Computed properties of Ag5Zn (P-6m2)

Ag5Zn was modelled from Mg5Zn (P-6m2) by replacing Mg by Ag.

How was it computed?
Structure relaxed by r2SCAN in our DFT code. Relaxed separately: the hybrid HSE06 (our DFT code).

Computing times, on virtual CPUs of a shared AMD EPYC server
Method | k-points | One run
r2SCAN (our DFT code) | 15×15×3 | 55 s on 1 CPU
mBEEF (VASP) | 15×15×3 | not given
LAK (VASP) | 15×15×3 | not given
HSE06 (our DFT code) | 12×12×3 | 36 s on 8 CPUs
One run is the wall time to compute the 6-atom cell from scratch, at fixed geometry with those k-points, plus any analysis of its bands, orbitals and charges, which differs between methods.

The plasma energy is the unscreened one, from the bands' slopes on the Fermi surface, which was sampled on a fine grid of its own, and not on the k-mesh. It is not the plasmon's energy, which is shifted by transitions between bands. Among metals that have been measured, Drude fits to optical data mostly come within 10% of such values for simple and noble metals. They are up to about 40% lower for transition metals and their compounds, and lower still for strongly correlated ones. The mean over directions is a root mean square. The resistivity is only the part that phonons cause in a perfect, ordered crystal, by the Boltzmann equation with harmonic phonons and no thermal expansion. In tests, half of 74 compounds measured 1.1 to 2 times r2SCAN's value, or 1.2 to 2.1 times PBEsol's, in part from their defects. A quarter measured more, carbides often several times as much, and a few about a third less than was computed. The mean over directions is the inverse of the mean conductivity, and is near a polycrystal's value. HSE06 tends to make a metal's bands too wide and its moments too large, so a GGA is often nearer to measurement.

Where are the atoms?
The crystal is hexagonal (P-6m2). Its primitive cell in fractional coordinates:
a, b, c = 2.893, 2.893, 13.919 Å; α, β, γ = 90°, 90°, 120°
Ag 0 0 0
Ag 0 0 0.3437
Ag 0 0 0.6563
Ag 0.3333 0.6667 0.1719
Ag 0.3333 0.6667 0.8281
Zn 0.3333 0.6667 0.5

What does the calculation predict?
Property | Method and value
Formation energy (eV/atom) | r2SCAN gives 0.000, HSE06 gives −0.011
Volume per atom (Å³) | r2SCAN gives 16.82, HSE06 gives 17.33
Resistivity from phonons at 300 K (mean over directions), in μΩ cm | r2SCAN gives 3.67
Drude plasma energy (mean over directions), in eV | r2SCAN gives 8.62

It has no band gap in r2SCAN. It has none in HSE06 either. LAK in the program VASP disagrees on the volume per atom, giving 18.68 Å³.

What is known of its stability?
At 0 K, r2SCAN finds no imaginary vibration in a supercell of 300 atoms.